Relaxed structures: Ni3V2O8

In Ni3V2O8, one V atom in 4 was replaced by Ru or Ir. All runs used one cell of 26 atoms, in which the atoms and the lattice relaxed.

Ni3V2O8 (Cmce), spin-polarized, relaxed in HSE06:
{"group": "Cmce", "cell": {"a": 5.93, "b": 11.38, "c": 8.235}, "sites": [["Ni", "4a", 0, 0, 0], ["Ni", "8e", 0.25, 0.1305, 0.75], ["O", "8f", 0, 0.0009, 0.2455], ["O", "8f", 0, 0.2492, 0.7728], ["O", "16g", 0.2306, 0.1181, 0.4999], ["V", "8f", 0, 0.1236, 0.3812]]}

Ru substituting for V in Ni3V2O8 (Cmce), 1 in 4, spin-polarized, relaxed in HSE06:
26
Lattice="-5.9259 0 0 -2.963 5.7168 0.0497 0 -0.0709 -8.2636" pbc="T T T"
Ni -5.926 -0.056 -8.258
O -7.297 4.317 -8.217
O -4.555 4.317 -8.217
V -5.926 4.244 -7.242
O -5.926 2.782 -6.363
Ni -4.442 1.431 -6.203
Ni -1.484 1.431 -6.203
O -2.963 5.633 -6.178
O -5.926 5.631 -6.127
O -2.963 2.802 -5.991
V -2.963 4.229 -5.066
O -4.493 1.234 -4.203
O -1.433 1.234 -4.203
O -7.518 4.268 -4.081
O -4.334 4.268 -4.081
Ni -5.926 5.624 -4.086
Ru -5.926 1.524 -3.155
O -2.963 0.022 -2.097
O -5.926 2.915 -2.076
Ni -7.429 4.273 -2.01
Ni -4.422 4.273 -2.01
O -2.963 5.683 -1.977
O -2.963 2.87 -1.85
V -2.963 1.414 -0.973
O -4.334 1.357 0.003
O -1.592 1.357 0.003

Ru substituting for V in Ni3V2O8 (Cmce), 1 in 4, spin-polarized, relaxed in PBEsol (doubtful):
26
Lattice="-5.8009 0 0 -2.9005 5.7135 0.0332 0 -0.0486 -8.106" pbc="T T T"
O -4.305 1.295 -8.076
O -1.496 1.295 -8.076
Ni -2.9 5.659 -8.063
V -5.801 4.235 -7.112
O -5.801 2.76 -6.195
Ni -4.354 1.441 -6.071
Ni -1.447 1.441 -6.071
O -2.9 5.668 -6.076
O -5.801 5.653 -6.012
O -2.9 2.766 -5.922
V -2.9 4.228 -4.985
O -4.351 1.277 -4.143
O -1.45 1.277 -4.143
O -7.311 4.328 -3.985
O -4.291 4.328 -3.985
Ni -5.801 5.684 -4.025
Ru -5.801 1.479 -3.041
O -2.9 0.027 -2.081
O -5.801 2.997 -2.104
Ni -7.255 4.255 -1.99
Ni -4.346 4.255 -1.99
O -2.9 5.618 -1.962
O -2.9 2.899 -1.865
V -2.9 1.432 -0.95
O -7.192 4.374 -0.006
O -4.41 4.374 -0.006

Ru substituting for V in Ni3V2O8 (Cmce), 1 in 4, spin-polarized, relaxed in r2SCAN:
26
Lattice="-5.8635 0 0 -2.9318 5.7083 0.0526 0 -0.0754 -8.2201" pbc="T T T"
O -4.318 1.285 -8.198
O -1.545 1.285 -8.198
V -5.864 4.222 -7.204
O -5.864 2.756 -6.295
Ni -4.395 1.42 -6.166
Ni -1.468 1.42 -6.166
O -5.864 5.622 -6.089
O -2.932 5.627 -6.145
O -2.932 2.775 -5.989
V -2.932 4.207 -5.037
O -4.415 1.23 -4.199
O -1.448 1.23 -4.199
Ni -5.864 5.611 -4.061
O -7.406 4.253 -4.041
O -4.322 4.253 -4.041
Ru -5.864 1.544 -3.139
O -2.932 0.017 -2.093
O -5.864 2.928 -2.012
Ni -7.348 4.268 -2
Ni -4.379 4.268 -2
O -2.932 5.665 -1.966
O -2.932 2.883 -1.871
V -2.932 1.422 -0.968
Ni -5.864 0.021 -0.002
O -7.253 4.381 0.032
O -4.475 4.381 0.032

Ru substituting for V in Ni3V2O8 (Cmce), 1 in 4, spin-polarized, relaxed in r2SCAN+rVV10:
26
Lattice="-5.8396 0 0 -2.9198 5.6845 0.0553 0 -0.0792 -8.1876" pbc="T T T"
O -4.308 1.284 -8.164
O -1.532 1.284 -8.164
V -5.84 4.198 -7.173
O -5.84 2.742 -6.252
Ni -4.376 1.411 -6.141
Ni -1.463 1.411 -6.141
O -5.84 5.598 -6.065
O -2.92 5.603 -6.114
O -2.92 2.763 -5.981
V -2.92 4.182 -5.015
O -4.387 1.225 -4.18
O -1.452 1.225 -4.18
O -7.365 4.22 -4.023
O -4.314 4.22 -4.023
Ni -5.84 5.581 -4.042
Ru -5.84 1.55 -3.132
O -2.92 0.013 -2.082
O -5.84 2.909 -1.976
Ni -7.316 4.249 -1.991
Ni -4.363 4.249 -1.991
O -2.92 5.645 -1.961
O -2.92 2.871 -1.879
V -2.92 1.419 -0.965
Ni -5.84 0.025 -0.005
O -7.232 4.358 0.034
O -4.448 4.358 0.034

Ir substituting for V in Ni3V2O8 (Cmce), 1 in 4, spin-polarized, relaxed in HSE06:
26
Lattice="-5.9521 0 0 -2.976 5.7122 0.0611 0 -0.0879 -8.2442" pbc="T T T"
O -7.329 4.305 -8.182
O -4.575 4.305 -8.182
V -5.952 4.223 -7.217
O -5.952 2.76 -6.331
Ni -4.45 1.419 -6.194
Ni -1.502 1.419 -6.194
O -5.952 5.608 -6.099
O -2.976 5.625 -6.144
O -2.976 2.795 -5.989
V -2.976 4.21 -5.051
O -4.455 1.221 -4.184
O -1.498 1.221 -4.184
O -7.552 4.238 -4.069
O -4.352 4.238 -4.069
Ni -5.952 5.576 -4.058
Ir -5.952 1.543 -3.207
O -2.976 0.016 -2.08
O -5.952 2.905 -2.002
Ni -7.456 4.263 -1.994
Ni -4.448 4.263 -1.994
O -2.976 5.68 -1.976
O -2.976 2.874 -1.84
V -2.976 1.413 -0.968
Ni -5.952 0.036 -0.005
O -4.347 1.358 0.008
O -1.605 1.358 0.008

Ir substituting for V in Ni3V2O8 (Cmce), 1 in 4, spin-polarized, relaxed in PBEsol:
26
Lattice="-5.7523 0 0 -2.8761 5.6452 0.0518 0 -0.0735 -8.2522" pbc="T T T"
O -4.251 1.263 -8.206
O -1.501 1.263 -8.206
V -5.752 4.158 -7.252
O -5.752 2.694 -6.32
Ni -4.304 1.388 -6.213
Ni -1.448 1.388 -6.213
O -2.876 5.546 -6.157
O -5.752 5.547 -6.12
O -2.876 2.73 -6.018
V -2.876 4.156 -5.031
O -4.309 1.237 -4.307
O -1.443 1.237 -4.307
Ni -5.752 5.561 -4.099
O -7.23 4.229 -4.016
O -4.274 4.229 -4.016
Ir -5.752 1.58 -3.183
O -2.876 0.016 -2.13
Ni -7.194 4.221 -1.996
Ni -4.311 4.221 -1.996
O -5.752 2.861 -1.878
O -2.876 2.877 -1.89
O -2.876 5.622 -1.915
V -2.876 1.408 -0.974
Ni -5.752 0.017 0.001
O -7.143 4.333 0.007
O -4.362 4.333 0.007

Ir substituting for V in Ni3V2O8 (Cmce), 1 in 4, spin-polarized, relaxed in r2SCAN:
26
Lattice="-5.8893 0 0 -2.9447 5.7012 0.0575 0 -0.0829 -8.2148" pbc="T T T"
O -4.332 1.277 -8.19
O -1.558 1.277 -8.19
V -5.889 4.207 -7.2
O -5.889 2.742 -6.286
Ni -4.404 1.415 -6.17
Ni -1.485 1.415 -6.17
O -5.889 5.605 -6.081
O -2.945 5.622 -6.126
O -2.945 2.776 -5.997
V -2.945 4.196 -5.031
O -4.386 1.227 -4.197
O -1.504 1.227 -4.197
Ni -5.889 5.574 -4.05
O -7.44 4.23 -4.035
O -4.339 4.23 -4.035
Ir -5.889 1.557 -3.189
O -2.945 0.013 -2.084
O -5.889 2.919 -1.953
Ni -7.375 4.257 -1.991
Ni -4.404 4.257 -1.991
O -2.945 5.655 -1.963
O -2.945 2.884 -1.864
V -2.945 1.42 -0.964
Ni -5.889 0.035 -0.005
O -7.284 4.382 0.039
O -4.495 4.382 0.039

Ir substituting for V in Ni3V2O8 (Cmce), 1 in 4, spin-polarized, relaxed in r2SCAN+rVV10:
26
Lattice="-5.8687 0 0 -2.9344 5.6726 0.0595 0 -0.0858 -8.1793" pbc="T T T"
O -4.323 1.275 -8.152
O -1.546 1.275 -8.152
V -5.869 4.179 -7.167
O -5.869 2.725 -6.238
Ni -4.387 1.406 -6.143
Ni -1.482 1.406 -6.143
O -5.869 5.576 -6.054
O -2.934 5.596 -6.092
O -2.934 2.763 -5.991
V -2.934 4.168 -5.008
O -4.354 1.225 -4.172
O -1.515 1.225 -4.172
O -7.404 4.193 -4.018
O -4.334 4.193 -4.018
Ni -5.869 5.536 -4.03
Ir -5.869 1.564 -3.191
O -2.934 0.008 -2.072
Ni -7.347 4.234 -1.981
Ni -4.391 4.234 -1.981
O -2.934 5.635 -1.958
O -5.869 2.89 -1.914
O -2.934 2.871 -1.871
V -2.934 1.416 -0.961
Ni -5.869 0.041 -0.01
O -7.267 4.355 0.042
O -4.47 4.355 0.042
